Relaxed structures: Al3Ni2

Films of Al3Ni2 were cut with (0001) or (10-11) faces. Each has the bulk's composition, and bare surfaces. The in-plane lattice was held at the bulk's, and all atoms relaxed.

Al3Ni2 (R-3m), relaxed in AM05 (SIESTA):
{"group": "R-3m", "cell": {"a": 2.736, "c": 29.905}, "sites": [["Al", "3a", 0, 0, 0], ["Al", "6c", 0, 0, 0.2058], ["Ni", "6c", 0, 0, 0.3976]]}

The (0001) surface of Al3Ni2 (R-3m), 9.9 Å film, relaxed in PBEsol (VASP):
5
Lattice="2.7465 0 0 -1.3732 2.3785 0 0 0 20.5633" pbc="T T F"
Al 0 0 6.47
Ni 0 1.586 8.37
Al 1.373 0.793 10.282
Ni 0 0 12.193
Al 0 1.586 14.093

The (0001) surface of Al3Ni2 (R-3m), 9.9 Å film, relaxed in AM05 (SIESTA):
5
Lattice="2.7361 0 0 -1.3681 2.3696 0 0 0 20.5633" pbc="T T F"
Al 0 0 6.432
Ni 0 1.58 8.358
Al 1.368 0.79 10.282
Ni 0 0 12.205
Al 0 1.58 14.132

The (10-11) surface of Al3Ni2 (R-3m), 9.5 Å film, relaxed in AM05 (SIESTA):
20
Lattice="2.7361 0 0 -1.3681 9.9995 0 0 0 21.9975" pbc="T T F"
Al 0 3.736 6.85
Al 1.368 0.458 7.155
Ni 1.368 8.562 7.405
Al 1.368 6.115 7.858
Ni 0 1.869 8.519
Ni 0 7.73 9.178
Al 1.368 3.665 9.268
Al 1.368 9.668 9.728
Al 0 5.747 10.387
Ni 1.368 1.501 10.662
Ni 1.368 7.548 11.335
Al 0 3.302 11.61
Al 0 9.38 12.269
Al 1.368 5.385 12.729
Ni 0 1.319 12.82
Ni 0 7.18 13.479
Al 1.368 2.934 14.14
Ni 1.368 0.487 14.592
Al 1.368 8.591 14.842
Al 0 5.313 15.148
